Relaxed structures: PdAsP

The amount of Ag in PdAsP was varied, by putting it in place of one Pd atom in cells of 36, 24 and 12 atoms. In each cell the atoms and the lattice relaxed.

Ag substituting for Pd in PdAsP (Cc), 8.33% Ag, relaxed in LDA:
36
Lattice="6.5534 3.0021 -5.162 6.8734 -6.032 -0.0615 -7.1631 -2.9943 -5.0277" pbc="T T T"
As 4.397 -5.309 -9.408
As 1.022 -2.312 -9.414
P 6.568 -5.247 -8.577
P 3.153 -2.324 -8.517
Pd 2.97 -4.445 -7.651
Ag -0.471 -1.429 -7.618
As 2.825 -6.724 -6.853
As 6.262 -3.706 -6.861
As -0.582 -3.785 -6.799
As 2.838 -0.714 -6.846
P 1.586 -3.704 -5.958
P 8.44 -3.727 -6.03
P 5.002 -0.696 -5.99
P 4.946 -6.704 -5.932
Pd 8.272 -1.601 -5.168
Pd 1.397 -7.569 -5.103
Pd 4.82 -4.574 -5.103
Pd 1.417 -1.579 -5.082
Pd 4.809 1.435 -5.134
Pd -2.015 -4.603 -5.048
As 1.275 -5.292 -4.276
As 8.143 -5.324 -4.347
As 4.702 -2.292 -4.305
As -2.167 -2.311 -4.236
P 6.879 -2.348 -3.475
P 3.441 -5.33 -3.419
P 0.006 -2.306 -3.4
P 3.437 0.692 -3.431
Pd 3.268 -7.467 -2.556
Pd 6.706 -4.472 -2.594
Pd 3.276 -1.431 -2.555
Pd -0.166 -4.429 -2.525
As 3.146 -3.724 -1.751
As -0.29 -0.716 -1.715
P 5.313 -3.732 -0.901
P 1.879 -0.685 -0.87

Ag substituting for Pd in PdAsP (Cc), 12.5% Ag, relaxed in LDA:
24
Lattice="6.8814 -0.0072 -0.0706 -3.1449 6.0257 5.1314 -3.1327 -6.0248 5.1377" pbc="T T T"
As 5.01 0.716 0.78
P 0.303 0.768 1.675
Pd 3.568 1.574 2.534
Ag 0.133 -1.442 2.57
As 3.428 -0.715 3.342
As 0.029 -3.791 3.389
As 0.014 2.309 3.396
P 2.194 -3.719 4.23
P 2.185 2.314 4.232
P -1.322 -0.694 4.318
Pd -1.426 -4.589 5.131
Pd 2.012 -1.589 5.107
Pd -1.437 1.434 5.141
Pd 1.997 4.452 5.095
As 1.873 0.707 5.909
As -1.512 3.717 5.909
As -1.557 -2.313 5.971
P 0.616 -2.32 6.801
P -2.838 0.679 6.817
P 0.628 3.702 6.8
Pd -3.004 -1.439 7.704
Pd 0.447 1.572 7.67
As 0.307 -0.717 8.479
P -4.403 -0.692 9.384

Ag substituting for Pd in PdAsP (Cc), 25% Ag, relaxed in LDA:
12
Lattice="3.1771 -0.004 -5.1458 0.0042 -6.0696 -0.0022 -3.7301 0.0011 -5.0384" pbc="T T T"
P -0.26 -5.312 -8.533
Ag -0.433 -1.45 -7.617
As -0.546 -3.803 -6.792
P 1.631 -3.74 -5.972
P -1.898 -0.685 -5.874
Pd -2.014 -4.621 -5.05
Pd 1.435 -1.594 -5.1
As 1.288 -5.352 -4.296
As -2.097 -2.34 -4.249
P 0.06 -2.34 -3.388
Pd -0.146 -4.482 -2.525
As -0.312 -0.716 -1.723
